Relaxed structures: BaZnSi

In BaZnSi, every Ba atom was replaced by Ca, Sr, La or Eu. Each began in the structure of BaZnSi, and the atoms and the lattice relaxed within its symmetry.

BaZnSi (P63/mmc), relaxed in PBEsol+U (VASP):
{"group": "P6_3/mmc", "cell": {"a": 4.307, "c": 9.667}, "sites": [["Ba", "2a", 0, 0, 0], ["Si", "2d", "1/3", "2/3", 0.75], ["Zn", "2c", "1/3", "2/3", 0.25]]}

BaZnSi (P63/mmc), relaxed in MS-PBEl (VASP):
{"group": "P6_3/mmc", "cell": {"a": 4.379, "c": 9.829}, "sites": [["Ba", "2a", 0, 0, 0], ["Si", "2d", "1/3", "2/3", 0.75], ["Zn", "2c", "1/3", "2/3", 0.25]]}

CaZnSi (P63/mmc), relaxed in PBEsol+U (VASP):
{"group": "P6_3/mmc", "cell": {"a": 4.185, "c": 8.063}, "sites": [["Ca", "2a", 0, 0, 0], ["Si", "2d", "1/3", "2/3", 0.75], ["Zn", "2c", "1/3", "2/3", 0.25]]}

CaZnSi (P63/mmc), relaxed in MS-PBEl (VASP):
{"group": "P6_3/mmc", "cell": {"a": 4.224, "c": 8.365}, "sites": [["Ca", "2a", 0, 0, 0], ["Si", "2d", "1/3", "2/3", 0.75], ["Zn", "2c", "1/3", "2/3", 0.25]]}

SrZnSi (P63/mmc), relaxed in PBEsol (our DFT code):
{"group": "P6_3/mmc", "cell": {"a": 4.237, "c": 8.917}, "sites": [["Si", "2d", "1/3", "2/3", 0.75], ["Sr", "2a", 0, 0, 0], ["Zn", "2c", "1/3", "2/3", 0.25]]}

SrZnSi (P63/mmc), relaxed in PBEsol+U (VASP):
{"group": "P6_3/mmc", "cell": {"a": 4.243, "c": 8.923}, "sites": [["Si", "2d", "1/3", "2/3", 0.75], ["Sr", "2a", 0, 0, 0], ["Zn", "2c", "1/3", "2/3", 0.25]]}

SrZnSi (P63/mmc), relaxed in MS-PBEl (VASP):
{"group": "P6_3/mmc", "cell": {"a": 4.3, "c": 9.096}, "sites": [["Si", "2d", "1/3", "2/3", 0.75], ["Sr", "2a", 0, 0, 0], ["Zn", "2c", "1/3", "2/3", 0.25]]}

SrZnSi (P63/mmc), relaxed in HISS (our DFT code):
{"group": "P6_3/mmc", "cell": {"a": 4.301, "c": 8.964}, "sites": [["Si", "2d", "1/3", "2/3", 0.75], ["Sr", "2a", 0, 0, 0], ["Zn", "2c", "1/3", "2/3", 0.25]]}

LaZnSi (P63/mmc), relaxed in PBEsol (our DFT code):
{"group": "P6_3/mmc", "cell": {"a": 4.174, "c": 8.639}, "sites": [["La", "2a", 0, 0, 0], ["Si", "2d", "1/3", "2/3", 0.75], ["Zn", "2c", "1/3", "2/3", 0.25]]}

LaZnSi (P63/mmc), relaxed in PBEsol+U (VASP):
{"group": "P6_3/mmc", "cell": {"a": 4.177, "c": 8.632}, "sites": [["La", "2a", 0, 0, 0], ["Si", "2d", "1/3", "2/3", 0.75], ["Zn", "2c", "1/3", "2/3", 0.25]]}

LaZnSi (P63/mmc), relaxed in MS-PBEl (VASP):
{"group": "P6_3/mmc", "cell": {"a": 4.206, "c": 8.793}, "sites": [["La", "2a", 0, 0, 0], ["Si", "2d", "1/3", "2/3", 0.75], ["Zn", "2c", "1/3", "2/3", 0.25]]}

LaZnSi (P63/mmc), relaxed in HISS (our DFT code):
{"group": "P6_3/mmc", "cell": {"a": 4.211, "c": 8.792}, "sites": [["La", "2a", 0, 0, 0], ["Si", "2d", "1/3", "2/3", 0.75], ["Zn", "2c", "1/3", "2/3", 0.25]]}

EuZnSi (P63/mmc), spin-polarized, relaxed in PBEsol+U (VASP):
{"group": "P6_3/mmc", "cell": {"a": 4.227, "c": 8.563}, "sites": [["Eu", "2a", 0, 0, 0], ["Si", "2d", "1/3", "2/3", 0.75], ["Zn", "2c", "1/3", "2/3", 0.25]]}

EuZnSi (P63/mmc), spin-polarized, relaxed in r2SCAN (our DFT code):
{"group": "P6_3/mmc", "cell": {"a": 4.207, "c": 8.616}, "sites": [["Eu", "2a", 0, 0, 0], ["Si", "2d", "1/3", "2/3", 0.75], ["Zn", "2c", "1/3", "2/3", 0.25]]}

EuZnSi (P63/mmc), spin-polarized, relaxed in MS-PBEl (VASP):
{"group": "P6_3/mmc", "cell": {"a": 4.21, "c": 8.465}, "sites": [["Eu", "2a", 0, 0, 0], ["Si", "2d", "1/3", "2/3", 0.75], ["Zn", "2c", "1/3", "2/3", 0.25]]}

EuZnSi (P63/mmc), spin-polarized, relaxed in HSE06 (our DFT code):
{"group": "P6_3/mmc", "cell": {"a": 4.293, "c": 8.736}, "sites": [["Eu", "2a", 0, 0, 0], ["Si", "2d", "1/3", "2/3", 0.75], ["Zn", "2c", "1/3", "2/3", 0.25]]}

EuZnSi (P63/mmc), spin-polarized, relaxed in HISS (our DFT code):
{"group": "P6_3/mmc", "cell": {"a": 4.28, "c": 8.77}, "sites": [["Eu", "2a", 0, 0, 0], ["Si", "2d", "1/3", "2/3", 0.75], ["Zn", "2c", "1/3", "2/3", 0.25]]}

SrZnSi (P63/mmc), held on the lattice of BaZnSi, relaxed in PBEsol (our DFT code):
{"group": "P6_3/mmc", "cell": {"a": 4.302, "c": 9.676}, "sites": [["Si", "2d", "1/3", "2/3", 0.75], ["Sr", "2a", 0, 0, 0], ["Zn", "2c", "1/3", "2/3", 0.25]]}

SrZnSi (P63/mmc), held on the lattice of BaZnSi, relaxed in PBEsol+U (VASP):
{"group": "P6_3/mmc", "cell": {"a": 4.307, "c": 9.667}, "sites": [["Si", "2d", "1/3", "2/3", 0.75], ["Sr", "2a", 0, 0, 0], ["Zn", "2c", "1/3", "2/3", 0.25]]}

SrZnSi (P63/mmc), held on the lattice of BaZnSi, relaxed in MS-PBEl (VASP):
{"group": "P6_3/mmc", "cell": {"a": 4.379, "c": 9.829}, "sites": [["Si", "2d", "1/3", "2/3", 0.75], ["Sr", "2a", 0, 0, 0], ["Zn", "2c", "1/3", "2/3", 0.25]]}

SrZnSi (P63/mmc), held on the lattice of BaZnSi, relaxed in HISS (our DFT code):
{"group": "P6_3/mmc", "cell": {"a": 4.385, "c": 9.717}, "sites": [["Si", "2d", "1/3", "2/3", 0.75], ["Sr", "2a", 0, 0, 0], ["Zn", "2c", "1/3", "2/3", 0.25]]}
